Relaxed structures from a DFT study of β-Ga2O3 (C2/m) with Si on 8.33% of the Ga sites (3.2×10²¹ cm⁻³); periodic array of neutral dopants, site beside 4 O, at the undoped r2SCAN lattice

They can include metastable forms, forms that only their symmetry keeps from distorting, and reference structures, such as a clean host or a free molecule. Many lattices were held, and may come from another functional.

A doped cell (11 Ga, 18 O and 1 Si atoms), relaxed in r2SCAN on the undoped crystal's lattice:
30
Lattice="-1.3886 0 5.6408 6.1282 4.5596 0.0024 -6.1282 4.5596 -0.0024" pbc="T T T"
O -4.102 4.564 0.335
O 2.026 6.075 0.337
O 1.92 3.04 0.539
Ga -2.229 1.542 1.049
Ga -2.229 4.537 1.049
Ga -2.199 7.599 1.071
O -0.2 1.675 1.423
O -0.2 4.405 1.423
O -0.287 7.599 1.356
Ga -5.421 4.573 1.649
Si 0.698 3.04 1.68
Ga 0.707 6.066 1.651
O -2.579 3.04 2.211
O 3.635 4.588 2.201
O -2.493 6.051 2.198
O 1.118 3.04 3.289
O -4.941 4.558 3.416
O 1.187 6.081 3.419
Ga -2.101 3.04 3.985
Ga 4.036 4.56 3.996
Ga -2.093 6.079 3.993
O -1.088 1.526 4.299
O -1.088 4.553 4.299
O -1.087 7.599 4.258
Ga 0.806 1.478 4.578
Ga 0.806 4.602 4.578
Ga 0.811 7.599 4.577
O -3.43 3.04 5.305
O 2.659 4.522 5.285
O -3.469 6.118 5.282
